Relaxed structures from a DFT study of interstitial Al in GaP (F-43m)

They can include metastable forms and reference structures, such as a clean host or a free molecule. Learned potentials proposed many of the starting structures, and made any amorphous part.

A periodic cell (AlGa27P27, charge +1), relaxed in HSE06:
55
Lattice="-8.178 0 8.178 0 8.178 8.178 -8.178 8.178 0" pbc="T T T"
Ga -7.984 5.54 2.784
P -4.04 4.064 4.04
P -9.499 9.526 4.027
P -6.707 6.877 4.121
Ga -5.401 5.398 5.406
Ga -8.171 8.181 5.418
Ga -10.859 10.878 5.393
P -4.113 6.866 6.722
P -6.738 9.488 6.739
P -9.475 12.242 6.733
P -6.767 4.062 6.769
P -9.491 6.783 6.771
P -12.212 9.513 6.762
Ga -2.769 5.525 7.99
Ga -8.131 5.426 8.134
Ga -10.871 8.132 8.12
Al -8.079 10.814 8.081
Ga -13.581 10.863 8.116
Ga -5.417 8.18 8.171
P -9.495 4.07 9.493
P -12.219 6.785 9.493
P -6.768 6.785 9.495
P -14.951 9.522 9.483
P -9.508 9.474 9.502
P -4.026 9.524 9.504
P -12.23 12.227 9.505
P -6.735 12.252 9.479
P -9.48 14.977 9.489
Ga -9.547 12.246 9.572
Ga -13.59 8.157 10.82
Ga -16.313 10.886 10.844
Ga -10.856 5.43 10.856
Ga -8.123 8.138 10.867
Ga -5.396 10.88 10.858
Ga -13.588 13.613 10.864
Ga -10.856 16.333 10.86
Ga -10.989 10.711 10.988
P -9.492 6.788 12.22
P -6.759 9.511 12.213
P -14.951 12.246 12.201
P -9.503 12.233 12.236
P -12.216 14.968 12.213
P -12.325 9.438 12.327
Ga -10.821 8.153 13.594
Ga -13.609 10.924 13.608
Ga -8.113 10.863 13.58
Ga -16.293 13.613 13.559
Ga -10.867 13.619 13.589
Ga -13.576 16.33 13.578
P -12.2 12.245 14.95
P -14.936 14.963 14.936
P -9.482 9.521 14.95
Ga -10.848 10.883 16.313
Ga -13.557 13.614 16.291
Ga -16.288 16.333 16.289

A periodic cell (AlGa27P27, net moment 1 μB), relaxed in HSE06:
55
Lattice="-8.178 0 8.178 0 8.178 8.178 -8.178 8.178 0" pbc="T T T"
Ga -5.457 8.123 2.675
P -4.057 4.078 4.059
P -6.795 6.777 4.064
P -9.509 9.524 4.052
Ga -5.431 5.421 5.434
Ga -8.185 8.125 5.395
Ga -10.867 10.874 5.41
Ga -2.679 8.121 5.463
P -6.716 9.38 6.717
P -9.504 12.303 6.711
P -6.791 4.062 6.796
P -9.523 6.796 6.796
P -4.055 6.763 6.808
P -12.24 9.542 6.784
Al -7.378 11.452 7.388
Ga -13.541 5.478 8.105
Ga -16.323 8.18 8.15
Ga -10.889 8.168 8.138
Ga -8.149 5.441 8.151
Ga -5.388 8.128 8.184
Ga -13.601 10.897 8.167
Ga -10.892 13.621 8.219
Ga -9.224 11.765 9.231
P -9.514 4.072 9.51
P -12.222 6.806 9.507
P -6.792 6.801 9.522
P -14.966 9.526 9.513
P -4.053 9.531 9.514
P -6.714 12.321 9.513
P -9.511 15.026 9.525
P -9.566 9.446 9.556
P -12.253 12.214 9.573
Ga -10.868 5.442 10.873
Ga -8.143 8.173 10.882
Ga -16.325 10.894 10.869
Ga -5.416 10.878 10.871
Ga -13.619 13.603 10.877
Ga -8.208 13.628 10.912
Ga -10.886 16.351 10.886
Ga -10.976 10.746 10.974
P -9.506 6.813 12.231
P -6.789 9.539 12.241
P -14.944 12.225 12.238
P -12.24 14.964 12.241
P -12.288 9.4 12.287
P -9.573 12.217 12.253
Ga -8.105 5.475 13.54
Ga -13.575 10.831 13.575
Ga -8.163 10.902 13.6
Ga -10.879 13.602 13.621
Ga -13.592 16.353 13.592
P -12.24 12.226 14.948
P -9.505 9.523 14.962
P -14.958 14.998 14.957
Ga -10.868 10.89 16.319

A periodic cell (AlGa27P27, charge -1), relaxed in HSE06:
55
Lattice="-8.178 0 8.178 0 8.178 8.178 -8.178 8.178 0" pbc="T T T"
Ga -5.448 8.117 2.694
P -6.833 6.762 4.033
P -4.072 4.086 4.056
P -9.522 9.543 4.055
Ga -5.416 0.021 5.409
Ga -5.45 5.442 5.421
Ga -8.177 8.135 5.385
Ga -10.894 10.884 5.428
Ga -2.648 8.082 5.459
P -6.774 9.431 6.724
P -6.797 4.068 6.794
P -9.524 6.806 6.787
P -4.086 6.79 6.804
P -12.24 9.53 6.797
P -9.605 12.309 6.768
Al -7.307 11.618 7.251
Ga -13.51 5.492 8.131
Ga -8.156 5.449 8.153
Ga -2.783 5.438 8.214
Ga -16.33 8.178 8.154
Ga -10.878 8.166 8.156
Ga -5.43 8.169 8.153
Ga -13.61 10.892 8.168
Ga -9.174 11.698 9.14
P -9.521 4.075 9.513
P -12.193 6.813 9.539
P -6.801 6.825 9.513
P -14.964 9.509 9.519
P -4.072 9.538 9.508
P -6.722 12.341 9.485
P -9.548 15.018 9.507
P -9.559 9.417 9.59
P -12.261 12.206 9.575
Ga -5.444 5.43 10.837
Ga -5.439 10.905 10.85
Ga -10.832 5.455 10.92
Ga -8.162 8.127 10.933
Ga -2.717 8.182 10.882
Ga -16.317 10.893 10.858
Ga -8.251 13.583 10.864
Ga -10.953 10.755 10.964
P -6.796 9.549 12.229
P -14.891 12.203 12.178
P -12.25 14.967 12.233
P -9.417 6.713 12.338
P -12.248 9.383 12.286
P -9.581 12.214 12.266
Ga -13.571 10.805 13.555
Ga -8.172 10.896 13.608
Ga -10.883 13.605 13.621
Ga -16.121 13.507 13.687
P -12.256 12.231 14.931
P -9.519 9.521 14.973
P -14.908 15.046 14.992
Ga -10.887 10.904 16.314

A periodic cell (AlGa27P27, charge -3), relaxed in HSE06:
55
Lattice="-8.178 0 8.178 0 8.178 8.178 -8.178 8.178 0" pbc="T T T"
Ga -5.441 5.461 0.04
Ga -5.408 2.717 2.72
Ga -10.783 8.207 2.849
P -9.407 9.631 4.02
P -4.029 4.066 4.102
P -6.805 6.806 4.085
P -7.514 11.376 4.724
Ga -5.405 5.458 5.437
Ga -8.244 8.186 5.421
Ga -10.799 10.837 5.436
Ga -8.055 13.543 5.495
Ga -5.475 10.516 5.646
P -12.223 9.471 6.719
P -6.797 4.09 6.781
P -4.009 6.793 6.827
P -9.61 6.851 6.776
P -9.499 12.245 6.86
P -6.883 9.338 6.997
Ga -8.214 5.508 8.084
Ga -13.528 10.859 8.063
Ga -10.87 2.767 8.188
Ga -5.361 8.138 8.227
Ga -16.269 8.248 8.242
Ga -10.844 8.247 8.231
Ga -10.773 13.645 8.178
Ga -8.237 10.815 8.273
P -6.89 6.926 9.442
P -12.172 12.27 9.354
P -9.428 4.107 9.533
P -14.856 9.632 9.548
P -6.799 12.247 9.549
P -12.211 6.799 9.559
P -4.017 9.525 9.558
P -9.484 15.062 9.553
P -9.699 9.673 9.673
Ga -5.643 5.307 10.441
Ga -7.37 3.456 10.635
Ga -8.242 8.269 10.82
Ga -10.823 5.43 10.911
Ga -13.596 8.159 10.903
Ga -8.165 13.628 10.879
Ga -11.75 11.568 11.557
P -12.352 14.958 12.041
P -6.819 9.547 12.244
P -9.568 12.294 12.218
P -9.397 6.752 12.262
P -12.232 9.398 12.351
Al -13.664 12.922 12.873
Ga -5.427 8.118 13.529
Ga -10.905 13.711 13.535
Ga -10.772 8.094 13.64
Ga -8.199 10.932 13.584
P -12.322 12.316 14.941
P -9.5 9.552 15.003
P -14.955 15.016 15.006

A periodic cell (AlGa27P27, charge -2, net moment 1 μB), relaxed in HSE06:
55
Lattice="-8.178 0 8.178 0 8.178 8.178 -8.178 8.178 0" pbc="T T T"
Ga -8.196 10.857 2.768
Ga -6.434 8.993 3.687
P -4.069 4.116 4.043
P -6.832 6.71 4.123
P -9.541 9.487 4.112
Ga -8.109 2.743 5.442
Ga -2.716 2.716 5.368
Ga -5.499 10.84 5.437
Ga -5.424 5.425 5.461
Ga -8.219 8.054 5.504
P -12.163 9.486 6.699
P -6.68 4.002 6.849
P -9.512 6.656 6.812
P -4.056 6.837 6.768
P -6.84 9.499 6.815
P -9.511 12.245 6.772
Ga -2.676 5.473 8.121
Ga -10.834 8.091 8.079
Ga -5.439 8.166 8.148
Ga -8.09 5.352 8.167
Ga -13.402 10.777 8.191
Ga -8.133 10.875 8.165
P -12.21 6.723 9.438
P -9.507 4.057 9.535
P -6.778 6.785 9.51
P -9.509 9.505 9.455
P -4.066 9.536 9.502
P -15.017 9.573 9.471
P -12.175 12.309 9.511
P -6.788 12.28 9.499
P -9.507 15.004 9.502
Al -12.704 8.925 9.967
Ga -8.143 8.177 10.838
Ga -10.78 10.907 10.818
Ga -10.861 5.451 10.86
Ga -2.706 8.175 10.876
Ga -5.424 10.915 10.86
Ga -13.592 13.603 10.868
Ga -8.15 13.633 10.865
P -9.502 6.822 12.217
P -6.787 9.54 12.218
P -12.165 9.625 12.21
P -14.977 12.281 12.238
P -9.472 12.264 12.223
P -12.231 14.961 12.22
Ga -8.157 5.45 13.596
Ga -10.879 8.179 13.56
Ga -5.407 8.17 13.558
Ga -10.893 13.565 13.576
P -9.517 9.55 14.94
P -12.275 12.232 14.939
P -14.969 15.008 14.939
Ga -8.155 8.171 16.309
Ga -10.88 10.907 16.313
Ga -13.619 13.608 16.276

A periodic cell (AlGa27P27, charge +3), relaxed in DD-RSH-CAM:
55
Lattice="-8.178 0 8.178 0 8.178 8.178 -8.178 8.178 0" pbc="T T T"
Ga -0.087 0.086 0.086
Ga -2.663 2.662 0.091
Ga -5.458 5.466 0.166
Ga -2.667 0.083 2.667
Ga -0.087 2.662 2.664
Ga -5.462 2.756 2.759
Ga -8.174 5.461 2.759
Ga -2.76 5.455 2.763
Ga -5.468 8.167 2.765
P -4.109 4.102 4.112
P -6.82 6.811 4.109
P -9.55 9.545 4.143
Ga -5.465 0.166 5.465
Ga -8.173 2.755 5.467
Ga -2.755 2.754 5.463
Ga -10.764 5.466 5.471
Ga -5.465 5.458 5.468
Ga -0.167 5.466 5.46
Ga -8.166 8.165 5.461
Ga -2.76 8.166 5.47
Ga -5.464 10.761 5.464
P -6.821 4.099 6.822
P -4.106 6.813 6.823
P -9.572 12.256 6.85
P -9.532 6.852 6.859
P -6.849 9.532 6.853
P -12.253 9.571 6.857
Ga -5.468 2.755 8.176
Ga -8.167 5.455 8.168
Ga -2.755 5.465 8.176
Ga -10.907 8.201 8.202
Ga -5.46 8.164 8.169
Ga -8.193 10.915 8.194
P -6.859 6.853 9.535
P -9.556 9.566 9.55
P -12.258 12.256 9.536
P -9.551 4.143 9.555
P -12.25 6.852 9.578
P -14.965 9.545 9.558
P -4.144 9.547 9.554
P -6.845 12.257 9.572
P -9.55 14.967 9.557
Ga -5.47 5.465 10.763
Ga -8.205 8.205 10.902
Ga -10.913 10.914 10.912
P -9.573 6.854 12.249
P -12.253 9.533 12.259
P -6.856 9.569 12.252
P -15.004 12.27 12.282
P -9.539 12.254 12.263
P -12.278 14.994 12.281
Al -13.643 13.651 13.644
P -9.555 9.549 14.965
P -12.277 12.266 15.006
P -15.007 14.997 15.008

A periodic cell (AlGa27P27, charge +2, net moment 1 μB), relaxed in DD-RSH-CAM:
55
Lattice="-8.178 0 8.178 0 8.178 8.178 -8.178 8.178 0" pbc="T T T"
Ga -0.074 0.055 0.081
Ga -2.677 2.665 0.074
Ga -5.462 5.468 0.145
Ga -2.671 0.055 2.681
Ga -5.456 2.747 2.749
Ga -0.069 2.663 2.683
Ga -8.18 5.471 2.751
Ga -2.752 5.454 2.753
Ga -5.475 8.178 2.754
P -4.105 4.1 4.108
P -6.821 6.817 4.11
P -9.553 9.544 4.125
Ga -5.467 0.132 5.463
Ga -8.182 2.747 5.473
Ga -2.748 2.747 5.458
Ga -10.787 5.467 5.467
Ga -5.464 5.46 5.467
Ga -0.142 5.469 5.46
Ga -8.177 8.178 5.457
Ga -2.753 8.18 5.476
Ga -5.465 10.785 5.465
P -6.824 4.099 6.825
P -4.105 6.818 6.825
P -6.847 9.532 6.849
P -12.259 9.571 6.848
P -9.575 12.262 6.845
P -9.532 6.851 6.852
Ga -5.472 2.747 8.181
Ga -8.178 5.455 8.177
Ga -2.747 5.471 8.182
Ga -10.91 8.203 8.198
Ga -5.454 8.18 8.178
Ga -8.194 10.921 8.193
P -6.853 6.853 9.531
P -12.263 12.262 9.532
P -9.551 4.126 9.556
P -12.255 6.851 9.578
P -14.983 9.544 9.554
P -4.122 9.543 9.56
P -9.555 9.566 9.553
P -6.844 12.26 9.577
P -9.552 14.984 9.557
Ga -5.471 5.468 10.788
Ga -8.201 8.204 10.907
Ga -10.916 10.921 10.914
P -9.577 6.853 12.256
P -12.26 9.532 12.261
P -6.85 9.572 12.258
P -15.021 12.26 12.265
P -9.531 12.26 12.262
P -12.275 15.004 12.275
Al -13.643 13.637 13.645
P -9.548 9.543 14.987
P -12.26 12.258 15.026
P -15.01 15.004 15.013

A periodic cell (AlGa27P27, charge +1), relaxed in DD-RSH-CAM:
55
Lattice="-8.178 0 8.178 0 8.178 8.178 -8.178 8.178 0" pbc="T T T"
Ga -7.978 5.541 2.788
P -4.04 4.063 4.039
P -9.5 9.527 4.025
P -6.703 6.883 4.127
Ga -5.401 5.395 5.407
Ga -8.174 8.184 5.42
Ga -10.855 10.879 5.395
P -4.118 6.872 6.719
P -6.739 9.491 6.74
P -9.468 12.237 6.743
P -6.768 4.061 6.769
P -9.492 6.783 6.771
P -12.211 9.514 6.762
Ga -2.772 5.526 7.985
Ga -8.131 5.426 8.134
Ga -10.869 8.135 8.121
Al -8.075 10.809 8.076
Ga -13.578 10.865 8.117
Ga -5.419 8.183 8.175
P -9.496 4.071 9.494
P -12.219 6.785 9.492
P -6.768 6.785 9.495
P -14.952 9.523 9.481
P -9.503 9.485 9.497
P -4.026 9.525 9.505
P -12.221 12.227 9.507
P -6.746 12.246 9.473
P -9.48 14.969 9.489
Ga -9.546 12.244 9.571
Ga -8.136 2.707 10.844
Ga -13.591 8.158 10.817
Ga -10.856 5.43 10.856
Ga -8.124 8.141 10.865
Ga -5.399 10.881 10.855
Ga -13.585 13.612 10.862
Ga -10.855 16.331 10.858
Ga -10.993 10.703 10.993
P -9.491 6.789 12.219
P -6.759 9.512 12.211
P -14.952 12.247 12.199
P -9.505 12.233 12.227
P -12.215 14.968 12.212
P -12.333 9.433 12.335
Ga -10.818 8.153 13.595
Ga -13.612 10.928 13.61
Ga -8.114 10.865 13.577
Ga -16.294 13.61 13.561
Ga -10.865 13.618 13.587
Ga -13.576 16.33 13.579
P -14.936 14.962 14.937
P -9.481 9.523 14.951
P -12.198 12.246 14.95
Ga -10.847 10.883 16.313
Ga -13.56 13.611 16.292
Ga -16.29 16.329 16.291

A periodic cell (AlGa27P27, net moment 1 μB), relaxed in DD-RSH-CAM:
55
Lattice="-8.178 0 8.178 0 8.178 8.178 -8.178 8.178 0" pbc="T T T"
Ga -5.459 8.12 2.672
P -4.057 4.077 4.059
P -6.796 6.779 4.066
P -9.509 9.527 4.051
Ga -5.43 5.421 5.434
Ga -8.187 8.128 5.396
Ga -10.867 10.874 5.412
Ga -2.677 8.119 5.466
P -6.724 9.383 6.725
P -9.501 12.301 6.718
P -6.791 4.063 6.796
P -9.524 6.796 6.796
P -4.057 6.764 6.809
P -12.242 9.544 6.785
Al -7.376 11.455 7.386
Ga -8.145 0.004 8.149
Ga -13.542 5.476 8.104
Ga -10.889 8.169 8.135
Ga -8.149 5.441 8.151
Ga -5.389 8.129 8.187
Ga -13.601 10.899 8.168
Ga -10.893 13.623 8.22
Ga -9.224 11.769 9.231
P -9.514 4.074 9.51
P -12.221 6.806 9.505
P -6.792 6.801 9.523
P -14.965 9.528 9.512
P -9.553 9.45 9.543
P -4.052 9.533 9.514
P -6.721 12.318 9.51
P -9.511 15.029 9.524
P -12.248 12.211 9.575
Ga -10.868 5.442 10.873
Ga -8.14 8.175 10.881
Ga -16.324 10.895 10.868
Ga -5.418 10.878 10.87
Ga -13.618 13.6 10.877
Ga -8.209 13.631 10.913
Ga -10.887 16.351 10.887
Ga -10.974 10.734 10.973
P -9.505 6.813 12.229
P -6.788 9.541 12.242
P -14.944 12.223 12.24
P -9.575 12.214 12.247
P -12.239 14.963 12.24
P -12.29 9.392 12.289
Ga -8.104 5.474 13.541
Ga -13.576 10.826 13.576
Ga -8.164 10.904 13.599
Ga -10.878 13.599 13.621
Ga -13.592 16.352 13.592
P -12.242 12.224 14.947
P -9.505 9.525 14.961
P -14.959 14.999 14.957
Ga -10.868 10.89 16.319

A periodic cell (AlGa27P27, charge -1), relaxed in DD-RSH-CAM:
55
Lattice="-8.178 0 8.178 0 8.178 8.178 -8.178 8.178 0" pbc="T T T"
Ga -5.45 8.115 2.692
P -6.835 6.762 4.033
P -4.073 4.086 4.056
P -9.522 9.545 4.055
Ga -5.415 0.02 5.407
Ga -5.45 5.442 5.421
Ga -8.179 8.137 5.386
Ga -10.891 10.885 5.429
Ga -2.645 8.079 5.461
P -6.786 9.436 6.735
P -6.796 4.069 6.794
P -9.524 6.807 6.787
P -4.088 6.792 6.805
P -12.241 9.533 6.795
P -9.593 12.308 6.769
Al -7.301 11.621 7.252
Ga -13.511 5.49 8.13
Ga -8.154 0.002 8.154
Ga -8.156 5.45 8.153
Ga -2.781 5.439 8.213
Ga -10.879 8.168 8.153
Ga -5.432 8.172 8.155
Ga -13.61 10.893 8.168
Ga -9.173 11.699 9.14
P -9.522 4.077 9.512
P -12.193 6.811 9.538
P -6.802 6.826 9.512
P -14.964 9.509 9.519
P -4.071 9.54 9.508
P -6.729 12.338 9.485
P -9.548 15.02 9.507
P -9.548 9.418 9.581
P -12.255 12.202 9.576
Ga -5.443 5.429 10.836
Ga -5.441 10.905 10.849
Ga -8.141 2.716 10.857
Ga -10.832 5.455 10.921
Ga -8.158 8.127 10.934
Ga -2.717 8.183 10.883
Ga -8.254 13.584 10.867
Ga -10.951 10.745 10.964
P -6.796 9.552 12.23
P -14.89 12.2 12.179
P -12.25 14.966 12.232
P -9.415 6.713 12.338
P -12.249 9.376 12.289
P -9.584 12.211 12.263
Ga -13.574 10.797 13.558
Ga -8.173 10.897 13.609
Ga -10.884 13.604 13.622
Ga -16.12 13.513 13.681
P -12.258 12.228 14.929
P -9.519 9.523 14.972
P -14.908 15.049 14.993
Ga -10.887 10.905 16.313

A periodic cell (AlGa27P27, charge -3), relaxed in DD-RSH-CAM:
55
Lattice="-8.178 0 8.178 0 8.178 8.178 -8.178 8.178 0" pbc="T T T"
Ga -5.437 5.46 0.04
Ga -5.41 2.723 2.727
Ga -5.424 8.151 2.728
Ga -10.782 8.21 2.849
P -9.395 9.651 3.999
P -4.018 4.066 4.101
P -6.814 6.807 4.095
P -7.51 11.374 4.741
Ga -5.409 5.448 5.432
Ga -8.25 8.198 5.414
Ga -10.794 10.832 5.435
Ga -5.464 10.512 5.653
P -12.228 9.464 6.713
P -6.803 4.104 6.794
P -4.019 6.783 6.824
P -9.609 6.855 6.773
P -9.498 12.254 6.849
P -6.885 9.332 7.001
Ga -8.224 5.509 8.097
Ga -13.534 10.856 8.059
Ga -10.874 2.762 8.183
Ga -5.353 8.138 8.23
Ga -16.265 8.248 8.243
Ga -10.845 8.248 8.231
Ga -10.769 13.649 8.176
Ga -8.24 10.819 8.266
P -12.171 12.268 9.347
P -6.894 6.936 9.441
P -9.433 4.088 9.537
P -6.797 12.244 9.541
P -12.209 6.802 9.56
P -4.019 9.533 9.564
P -14.855 9.627 9.552
P -9.478 15.063 9.554
P -9.709 9.688 9.68
Ga -5.639 5.314 10.441
Ga -7.375 3.449 10.643
Ga -8.253 8.27 10.824
Ga -10.821 5.429 10.906
Ga -8.159 13.625 10.878
Ga -11.747 11.559 11.55
P -12.356 14.951 12.028
P -6.821 9.543 12.241
P -9.567 12.294 12.218
P -9.405 6.75 12.27
P -12.227 9.39 12.35
Al -13.671 12.925 12.88
Ga -5.431 8.105 13.521
Ga -10.908 13.716 13.532
Ga -8.189 10.939 13.584
Ga -10.772 8.09 13.651
Ga -16.227 13.55 13.669
P -12.317 12.313 14.939
P -9.49 9.556 15
P -14.952 15.016 15.009

A periodic cell (AlGa27P27, charge -2, net moment 1 μB), relaxed in DD-RSH-CAM:
55
Lattice="-8.178 0 8.178 0 8.178 8.178 -8.178 8.178 0" pbc="T T T"
Ga -8.196 10.861 2.764
Ga -6.432 8.991 3.685
P -4.07 4.118 4.042
P -6.821 6.709 4.113
P -9.534 9.483 4.111
Ga -8.109 2.742 5.444
Ga -2.715 2.715 5.367
Ga -5.499 10.845 5.438
Ga -5.419 5.426 5.464
Ga -8.217 8.043 5.503
P -12.164 9.483 6.702
P -6.678 4.003 6.848
P -9.514 6.649 6.815
P -4.056 6.84 6.771
P -6.839 9.495 6.811
P -9.512 12.243 6.772
Ga -2.674 5.473 8.12
Ga -10.837 8.082 8.082
Ga -8.089 5.348 8.168
Ga -5.438 8.166 8.151
Ga -13.404 10.785 8.186
Ga -8.133 10.876 8.164
P -12.223 6.726 9.45
P -9.51 4.059 9.536
P -6.78 6.785 9.509
P -9.512 9.503 9.455
P -4.066 9.538 9.502
P -15.01 9.569 9.471
P -12.177 12.312 9.511
P -6.788 12.281 9.499
P -9.509 15.008 9.502
Al -12.701 8.926 9.967
Ga -8.141 8.177 10.838
Ga -10.781 10.91 10.819
Ga -10.861 5.454 10.863
Ga -2.708 8.175 10.877
Ga -5.424 10.913 10.86
Ga -13.593 13.606 10.867
Ga -8.153 13.634 10.861
P -9.5 6.824 12.217
P -6.788 9.543 12.217
P -12.17 9.617 12.212
P -14.977 12.284 12.237
P -9.47 12.263 12.223
P -12.23 14.962 12.221
Ga -8.158 5.451 13.598
Ga -10.875 8.176 13.565
Ga -5.409 8.17 13.555
Ga -10.894 13.561 13.575
P -9.516 9.554 14.94
P -12.277 12.233 14.94
P -14.969 15.012 14.936
Ga -8.156 8.17 16.306
Ga -10.88 10.906 16.312
Ga -13.624 13.611 16.275
